Relaxed structures: MgPtO2

In MgPtO2, one Pt atom in 7 was replaced by Li or Al. All runs used one cell of 28 atoms, in which the atoms and the lattice relaxed.

Li substituting for Pt in MgPtO2 (R-3m), 1 in 7, relaxed in PBE (VASP):
{"group": "R-3", "cell": {"a": 8.055, "c": 18.04}, "sites": [["Li", "3a", 0, 0, 0], ["Mg", "3b", 0, 0, 0.5], ["Mg", "18f", 0.0474, 0.2301, 0.1583], ["O", "6c", 0, 0, 0.1008], ["O", "18f", 0.0297, 0.23, 0.5605], ["O", "18f", 0.0384, 0.2314, 0.7727], ["Pt", "18f", 0.0164, 0.2157, 0.6667]]}

Al substituting for Pt in MgPtO2 (R-3m), 1 in 7, relaxed in PBE (VASP):
28
Lattice="3.025 3.4999 6.0063 4.5317 -0.8726 -6.0048 -1.5063 4.3606 -6.0012" pbc="T T T"
O 3.001 3.48 -10.329
O 2.992 1.762 -7.977
O 4.486 4.274 -7.927
O 1.55 4.389 -7.916
Al 4.483 -0.379 -5.991
Pt 2.946 1.738 -6.013
Pt 4.469 4.145 -6.001
Pt 1.595 4.553 -5.988
O 2.961 1.734 -4.063
O 4.53 4.271 -4.087
O 1.538 4.461 -4.064
Mg 4.518 0.851 -3.054
Mg -0.036 3.493 -3.125
Mg 4.559 6.121 -3.104
Mg 2.993 3.476 -2.985
Mg 1.48 0.853 -2.885
Mg 6.053 3.467 -2.91
Mg 1.503 6.141 -2.833
O 4.481 2.585 -1.89
O 1.449 2.656 -1.919
O 3.119 5.22 -1.893
Pt 4.405 2.602 0.04
Pt 1.425 2.658 0.031
Pt 3.235 5.136 0.02
O 3.069 5.184 1.938
O 1.508 2.637 1.989
O 4.463 2.625 1.986
O 3.003 3.486 4.358
